InAl4P5 (Cm)

The starting structure is that of AlP (F-43m), with 1/5 of the Al replaced by In in one ordered arrangement.

Structure relaxed by r2SCAN in our DFT code. Relaxed separately: PBEsol (our DFT code) and the machine-learned potential PET-OMAD-S+D3(BJ).

Computing times, on virtual CPUs of a shared AMD EPYC server
Method | k-points | One run
r2SCAN (our DFT code) | 7×7×7 | 1.8 min on 1 CPU
r2SCAN (VASP) | 7×7×7 | not given
PBEsol (our DFT code) | 7×7×7 | 77 s on 1 CPU
mBEEF (VASP) | 7×7×7 | not given
r2SCAN+D3(BJ)-ATM (our DFT code) | 7×7×7 | 95 s on 1 CPU
HSE06 (VASP) | 3×3×3 | not given
PET-OMAD-S+D3(BJ) | n/a | under 1 s on 1 CPU
One run is the wall time to compute the 10-atom cell from scratch, at fixed geometry with those k-points, plus any analysis of its bands, orbitals and charges, which differs between methods. Semilocal runs correct the energies, forces and stresses of HSE06 (VASP) for a coarse k-mesh, and a single run's time leaves them out.

The formation energy's elemental references include orthorhombic P. The hardness isn't simulated, but is estimated as 0.151 times the shear modulus, by Teter's empirical rule. In tests on known covalent crystals, that was typically within 20% of the measured hardness, and at times 50% off. It leaves out the hardening of real samples by alloying, dopants and other defects.

{"space_group": "Cm (No. 8)", "abc_angstrom": [13.032, 3.929, 9.631], "angles": [90, 119.46, 90], "sites": [["Al", "2a", 0.9967, 0, 0.9971], ["Al", "2a", 0.1965, 0, 0.7912], ["Al", "2a", 0.4025, 0, 0.6087], ["Al", "2a", 0.6037, 0, 0.403], ["P", "2a", 0.3973, 0, 0.8527], ["P", "2a", 0.5975, 0, 0.6458], ["P", "2a", 0.8039, 0, 0.467], ["P", "2a", 0.0125, 0, 0.2533], ["P", "2a", 0.1883, 0, 0.0303], ["In", "2a", 0.8011, 0, 0.2009]]}

Al has 4 P at 2.36 to 2.39 Å; In has 4 P at 2.52 to 2.55 Å.

Method | Formation energy (eV/atom) | Bulk modulus (GPa) | Vickers hardness estimate (GPa) | Shear modulus (GPa)
r2SCAN | −0.668 | n/a | n/a | n/a
PBEsol | −0.500 | 83 | 6.4 | 43
PET-OMAD-S+D3(BJ) | −0.436 | 84 | 5.9 | 39

At 0 K, PBEsol finds no imaginary vibration at the zone centre.